Relaxed structures: Sc2AsSb

The As and Sb atoms of Sc2AsSb were arranged in different patterns on the sites that they share. All patterns used one cell of 16 atoms with 8 of these sites, and the atoms and the lattice relaxed.

Sc2AsSb (P4/mmm), P2/m order with 67% unlike pairs, relaxed in r2SCAN (VASP):
{"group": "P4/mmm", "cell": {"a": 4.028, "c": 5.703}, "sites": [["As", "1a", 0, 0, 0], ["Sb", "1d", 0.5, 0.5, 0.5], ["Sc", "1b", 0, 0, 0.5], ["Sc", "1c", 0.5, 0.5, 0]]}

Sc2AsSb (P4/mmm), P2/m order with 67% unlike pairs, relaxed in PBEsol (VASP):
{"group": "P4/mmm", "cell": {"a": 3.977, "c": 5.629}, "sites": [["As", "1a", 0, 0, 0], ["Sb", "1d", 0.5, 0.5, 0.5], ["Sc", "1b", 0, 0, 0.5], ["Sc", "1c", 0.5, 0.5, 0]]}

Sc2AsSb (R-3m), P2/m order with 50% unlike pairs, relaxed in r2SCAN (VASP):
{"group": "R-3m", "cell": {"a": 3.997, "c": 19.898}, "sites": [["As", "3b", 0, 0, 0.5], ["Sb", "3a", 0, 0, 0], ["Sc", "6c", 0, 0, 0.2431]]}

Sc2AsSb (R-3m), P2/m order with 50% unlike pairs, relaxed in PBEsol (VASP):
{"group": "R-3m", "cell": {"a": 3.938, "c": 19.721}, "sites": [["As", "3b", 0, 0, 0.5], ["Sb", "3a", 0, 0, 0], ["Sc", "6c", 0, 0, 0.2427]]}
